Relaxed structures: BiVO4

The amount of Y in BiVO4 was varied, by putting it in place of one V atom in cells of 48 and 24 atoms. In each cell the atoms and the lattice relaxed.

BiVO4 (I41/a), relaxed in HISS+SOC:
{"group": "I4_1/a", "origin": 2, "cell": {"a": 5.088, "c": 11.559}, "sites": [["Bi", "4a", 0, 0.25, 0.125], ["O", "16f", 0.1375, 0.0024, 0.7029], ["V", "4b", 0, 0.25, 0.625]]}

Y substituting for V in BiVO4 (I41/a), 12.5% Y, relaxed in HSE06:
48
Lattice="-0.218 0 7.2711 7.3696 0 -0.2488 3.5758 11.8402 3.5111" pbc="T T T"
O 4.963 0.487 0.372
O 5.113 3.592 1.085
O 0.51 0.487 1.259
O 6.792 5.41 2.192
O 2.072 2.347 2.345
Bi 4.649 1.262 2.542
V 4.465 7.304 2.54
Bi 8.045 7.262 2.461
O 3.147 8.383 2.567
V 0.808 1.419 2.737
O 6.808 2.315 2.927
O 2.292 5.506 2.974
O 4.788 6.462 4.032
O 7.627 9.452 4.033
O 3.985 3.7 4.074
O 1.228 0.496 4.209
Bi 9.997 10.613 4.202
Bi 6.312 4.48 4.327
V 6.312 10.386 4.327
V 2.627 4.6 4.451
O 7.836 6.462 4.621
O 4.997 9.452 4.62
O 4.026 0.496 4.693
O 1.269 3.7 4.828
O 5.816 2.315 5.726
O 2.963 5.506 5.928
O 6.643 11.271 5.872
V 8.16 7.304 6.114
O 9.477 8.383 6.087
V 4.447 1.419 6.166
Bi 4.579 7.262 6.193
O 9.516 11.435 6.223
Bi 0.606 1.262 6.361
O 6.757 8.089 6.445
O 5.832 5.41 6.461
O 3.183 2.347 6.558
O 4.601 9.581 7.475
O 7.512 3.592 7.569
O 8.417 6.333 7.558
Y 9.888 10.029 7.838
V 6.203 4.516 7.962
Bi 6.203 10.665 7.962
Bi 2.518 4.663 8.087
O 3.989 6.333 8.366
O 7.805 9.581 8.449
O 5.65 8.089 9.479
O 10.26 11.435 9.452
O 5.763 11.271 10.052

Y substituting for V in BiVO4 (I41/a), 12.5% Y, relaxed in PBEsol:
48
Lattice="-0.1086 0 7.2949 7.3104 0 -0.1404 3.6009 11.5164 3.5772" pbc="T T T"
O 4.843 0.476 0.451
O 5.01 3.422 1.172
O 0.612 0.476 1.268
O 6.737 5.25 2.251
O 2.167 2.303 2.408
Bi 4.599 1.362 2.609
V 4.466 7.161 2.601
Bi 8.06 7.172 2.58
O 3.091 8.213 2.695
V 0.842 1.369 2.763
O 6.772 2.323 3.024
O 2.319 5.29 3.041
O 4.067 3.481 4.118
O 4.789 6.282 4.051
O 7.675 9.139 4.147
O 1.205 0.412 4.231
Bi 6.329 4.319 4.436
V 6.329 10.096 4.436
Bi 9.984 10.247 4.366
V 2.674 4.395 4.507
O 4.982 9.139 4.726
O 4.142 0.412 4.782
O 7.868 6.282 4.821
O 1.28 3.481 4.896
O 5.885 2.323 5.849
O 3.028 5.29 5.972
O 6.67 10.936 5.991
O 9.566 8.213 6.178
V 4.505 1.369 6.25
Bi 4.598 7.172 6.292
V 8.191 7.161 6.272
O 9.566 11.192 6.334
Bi 0.748 1.362 6.404
O 3.18 2.303 6.606
O 5.92 5.25 6.622
O 6.769 8.006 6.596
O 4.579 9.192 7.53
O 7.648 3.422 7.701
O 8.478 6.22 7.729
Y 9.93 9.935 8.014
V 6.274 4.348 8.084
Bi 6.274 10.208 8.084
Bi 2.619 4.442 8.154
O 4.071 6.22 8.439
O 7.97 9.192 8.638
O 5.78 8.006 9.572
O 10.293 11.192 9.693
O 5.879 10.936 10.177

Y substituting for V in BiVO4 (I41/a), 12.5% Y, relaxed in r2SCAN:
48
Lattice="-0.1727 0 7.2897 7.3623 0 -0.2038 3.5948 11.6668 3.5429" pbc="T T T"
O 4.922 0.488 0.401
O 5.072 3.488 1.122
O 0.556 0.488 1.268
O 6.783 5.322 2.211
O 2.131 2.335 2.373
Bi 8.061 7.23 2.509
Bi 4.647 1.333 2.564
V 4.475 7.225 2.571
O 3.122 8.296 2.622
V 0.829 1.406 2.751
O 6.8 2.325 2.971
O 2.312 5.386 3.011
O 4.8 6.365 4.046
O 4.04 3.569 4.094
O 7.676 9.268 4.088
O 1.22 0.46 4.222
Bi 10.015 10.415 4.276
Bi 6.334 4.388 4.378
V 6.334 10.214 4.378
V 2.653 4.478 4.48
O 4.086 0.46 4.738
O 7.868 6.365 4.709
O 4.992 9.268 4.667
O 1.266 3.569 4.865
O 5.868 2.325 5.785
O 2.994 5.386 5.949
O 6.664 11.084 5.926
O 9.546 8.296 6.134
V 4.477 1.406 6.208
Bi 4.607 7.23 6.246
V 8.193 7.225 6.185
O 9.555 11.306 6.273
Bi 0.659 1.333 6.396
O 5.885 5.322 6.544
O 6.771 8.04 6.514
O 3.175 2.335 6.586
O 4.606 9.375 7.495
O 7.596 3.488 7.633
O 8.461 6.267 7.638
Y 9.929 9.965 7.921
V 6.248 4.42 8.023
Bi 6.248 10.442 8.023
Bi 2.567 4.541 8.124
O 4.035 6.267 8.407
O 7.889 9.375 8.55
O 5.724 8.04 9.531
O 10.303 11.306 9.569
O 5.832 11.084 10.119

Y substituting for V in BiVO4 (I41/a), 12.5% Y, relaxed in r2SCAN+SOC:
48
Lattice="-0.1962 0 7.2897 7.3807 0 -0.2271 3.5922 11.7219 3.5313" pbc="T T T"
O 4.948 0.484 0.384
O 5.101 3.52 1.099
O 0.539 0.484 1.268
O 6.797 5.358 2.207
O 2.103 2.344 2.374
Bi 4.653 1.312 2.546
Bi 8.056 7.24 2.5
V 4.483 7.255 2.553
O 3.148 8.335 2.584
V 0.813 1.412 2.755
O 6.799 2.326 2.957
O 2.31 5.424 3
O 4.797 6.405 4.04
O 4.03 3.604 4.089
O 7.674 9.314 4.07
O 1.213 0.469 4.223
Bi 10.026 10.479 4.244
Bi 6.335 4.39 4.357
V 6.335 10.259 4.357
V 2.645 4.511 4.471
O 4.997 9.314 4.645
O 4.078 0.469 4.719
O 7.874 6.405 4.674
O 1.26 3.604 4.853
O 5.871 2.326 5.758
O 2.98 5.424 5.942
O 6.662 11.14 5.903
O 9.523 8.335 6.131
V 4.477 1.412 6.187
Bi 4.615 7.24 6.215
V 8.188 7.255 6.162
O 9.556 11.356 6.249
Bi 0.637 1.312 6.396
O 5.874 5.358 6.508
O 6.761 8.061 6.497
O 3.187 2.344 6.568
O 4.601 9.442 7.483
O 7.57 3.52 7.615
O 8.449 6.276 7.606
Y 9.928 9.979 7.889
V 6.237 4.458 8.002
Bi 6.237 10.502 8.002
Bi 2.547 4.59 8.116
O 4.025 6.276 8.398
O 7.874 9.442 8.521
O 5.713 8.061 9.508
O 10.3 11.356 9.528
O 5.812 11.14 10.102

Y substituting for V in BiVO4 (I41/a), 12.5% Y, relaxed in HISS+SOC:
48
Lattice="-0.2518 0 7.2346 7.3702 0 -0.2819 3.5592 11.8376 3.4764" pbc="T T T"
O 4.97 0.46 0.343
O 5.137 3.616 1.045
O 0.494 0.46 1.254
O 6.792 5.425 2.175
O 2.019 2.345 2.327
Bi 8.028 7.219 2.443
Bi 4.619 1.217 2.516
V 4.471 7.294 2.497
O 3.182 8.37 2.507
V 0.782 1.421 2.724
O 6.796 2.303 2.878
O 2.277 5.528 2.945
O 3.951 3.726 4.045
O 4.788 6.458 3.999
O 7.586 9.449 3.991
Bi 9.977 10.648 4.134
O 1.227 0.512 4.192
Bi 6.292 4.479 4.275
V 6.292 10.379 4.275
V 2.606 4.612 4.416
O 3.986 0.512 4.64
O 7.796 6.458 4.551
O 4.998 9.449 4.559
O 1.262 3.726 4.786
O 5.787 2.303 5.672
O 6.62 11.269 5.823
O 2.936 5.528 5.887
O 9.401 8.37 6.043
V 4.431 1.421 6.108
Bi 4.555 7.219 6.107
V 8.113 7.294 6.053
O 9.48 11.442 6.154
Bi 0.594 1.217 6.315
O 5.791 5.425 6.375
O 6.724 8.063 6.389
O 3.194 2.345 6.505
O 4.579 9.626 7.426
O 7.446 3.616 7.505
O 8.375 6.3 7.475
Y 9.851 9.986 7.751
V 6.166 4.534 7.892
Bi 6.166 10.683 7.892
Bi 2.481 4.696 8.033
O 3.956 6.3 8.309
O 7.752 9.626 8.359
O 10.221 11.442 9.348
O 5.608 8.063 9.395
O 5.711 11.269 9.961

Y substituting for V in BiVO4 (I41/a), 25% Y, relaxed in HSE06 (doubtful: two programs disagree under PBEsol):
24
Lattice="3.701 5.9337 -0.1714 3.701 -5.9337 -0.1714 0.3122 0 -7.3263" pbc="T T T"
O 5.179 0.504 -7.02
O 4.365 -2.327 -6.809
Bi 6.75 -1.225 -6.711
V 3.049 -1.39 -6.539
O 1.732 -2.327 -6.269
O 0.919 0.504 -6.059
O 3.337 -0.53 -4.954
Bi 5.016 1.289 -4.811
O 6.258 -0.427 -4.695
V 1.155 1.403 -4.564
O 2.44 2.48 -4.626
O 3.452 -3.735 -4.441
O 4.983 3.669 -3.513
O 1.443 0.479 -3.077
Bi 2.893 -1.181 -2.876
Y 2.893 4.117 -2.876
O 4.343 0.479 -2.675
O 4.504 -2.264 -2.41
O 6.034 2.198 -1.482
O 6.93 -0.427 -1.4
V 4.631 1.403 -1.188
Bi 4.471 -4.645 -1.113
O 3.346 2.48 -1.126
O 2.449 -0.53 -0.798

Y substituting for V in BiVO4 (I41/a), 25% Y, relaxed in PBEsol (doubtful: two programs disagree under PBEsol):
24
Lattice="3.6791 5.7534 -0.1189 3.6791 -5.7534 -0.1189 0.2049 0 -7.3625" pbc="T T T"
O 4.971 0.481 -7.003
O 4.282 -2.324 -6.812
Bi 6.618 -1.268 -6.65
V 2.939 -1.36 -6.531
O 5.274 3.429 -6.37
O 0.907 0.481 -6.059
O 3.246 -0.537 -4.947
Bi 4.896 1.382 -4.79
O 6.192 -0.37 -4.68
V 1.087 1.361 -4.56
O 2.421 2.42 -4.616
O 3.365 -3.516 -4.423
O 4.851 3.438 -3.489
O 1.32 0.418 -3.055
Bi 2.836 -1.24 -2.85
Y 2.836 4.117 -2.85
O 4.352 0.418 -2.646
O 4.501 -2.316 -2.33
O 2.308 -3.516 -1.277
O 6.838 -0.37 -1.258
V 4.585 1.361 -1.14
O 3.251 2.42 -1.084
Bi 4.455 -4.372 -1.029
O 2.426 -0.537 -0.754

Y substituting for V in BiVO4 (I41/a), 25% Y, relaxed in r2SCAN (doubtful: two programs disagree under PBEsol):
24
Lattice="3.7083 5.8243 -0.1535 3.7083 -5.8243 -0.1535 0.2764 0 -7.3487" pbc="T T T"
O 5.128 0.493 -7.04
O 4.367 -2.36 -6.814
Bi 6.731 -1.239 -6.699
V 3.023 -1.408 -6.545
O 5.388 3.464 -6.43
O 0.918 0.493 -6.051
O 3.311 -0.557 -4.968
Bi 5 1.37 -4.827
O 6.261 -0.379 -4.711
V 1.123 1.388 -4.555
O 2.442 2.45 -4.613
O 3.416 -3.596 -4.423
O 4.942 3.535 -3.533
O 1.393 0.444 -3.065
Bi 2.885 -1.219 -2.871
Y 2.885 4.119 -2.871
O 4.377 0.444 -2.676
O 4.536 -2.289 -2.362
O 2.353 -3.596 -1.319
O 6.926 -0.379 -1.338
V 4.646 1.388 -1.187
Bi 4.478 -4.455 -1.068
O 3.327 2.45 -1.129
O 2.459 -0.557 -0.774

Y substituting for V in BiVO4 (I41/a), 25% Y, relaxed in r2SCAN+SOC:
24
Lattice="3.7164 5.8469 -0.1666 3.7164 -5.8469 -0.1666 0.3033 0 -7.3415" pbc="T T T"
O 5.183 0.496 -7.056
O 4.395 -2.376 -6.81
Bi 6.769 -1.226 -6.715
V 3.053 -1.425 -6.549
O 5.427 3.471 -6.454
O 0.922 0.496 -6.041
O 3.332 -0.563 -4.975
Bi 5.03 1.362 -4.847
O 6.28 -0.379 -4.726
O 2.44 2.464 -4.595
V 1.129 1.398 -4.543
O 3.424 -3.618 -4.416
O 4.964 3.568 -3.55
O 1.404 0.446 -3.067
Bi 2.901 -1.222 -2.878
Y 2.901 4.12 -2.878
O 4.399 0.446 -2.689
O 4.555 -2.279 -2.372
O 6.955 -0.379 -1.364
O 2.378 -3.618 -1.34
V 4.673 1.398 -1.213
O 3.362 2.464 -1.161
Bi 4.489 -4.485 -1.075
O 2.471 -0.563 -0.781

Y substituting for V in BiVO4 (I41/a), 25% Y, relaxed in HISS+SOC:
24
Lattice="3.6955 5.9282 -0.1871 3.6955 -5.9282 -0.1871 0.3448 0 -7.2823" pbc="T T T"
O 5.233 0.488 -7.009
O 4.373 -2.329 -6.768
Bi 6.769 -1.196 -6.699
V 3.073 -1.4 -6.512
O 1.773 -2.329 -6.256
O 0.913 0.488 -6.016
O 3.351 -0.531 -4.929
Bi 5.011 1.25 -4.808
O 6.253 -0.418 -4.69
O 2.418 2.484 -4.594
V 1.151 1.409 -4.53
O 3.451 -3.745 -4.413
O 4.997 3.71 -3.51
O 1.467 0.489 -3.062
Bi 2.901 -1.169 -2.871
Y 2.901 4.08 -2.871
O 4.335 0.489 -2.68
O 4.5 -2.219 -2.419
O 6.046 2.183 -1.516
O 6.94 -0.418 -1.427
V 4.651 1.409 -1.212
Bi 4.486 -4.679 -1.122
O 3.384 2.484 -1.149
O 2.451 -0.531 -0.813
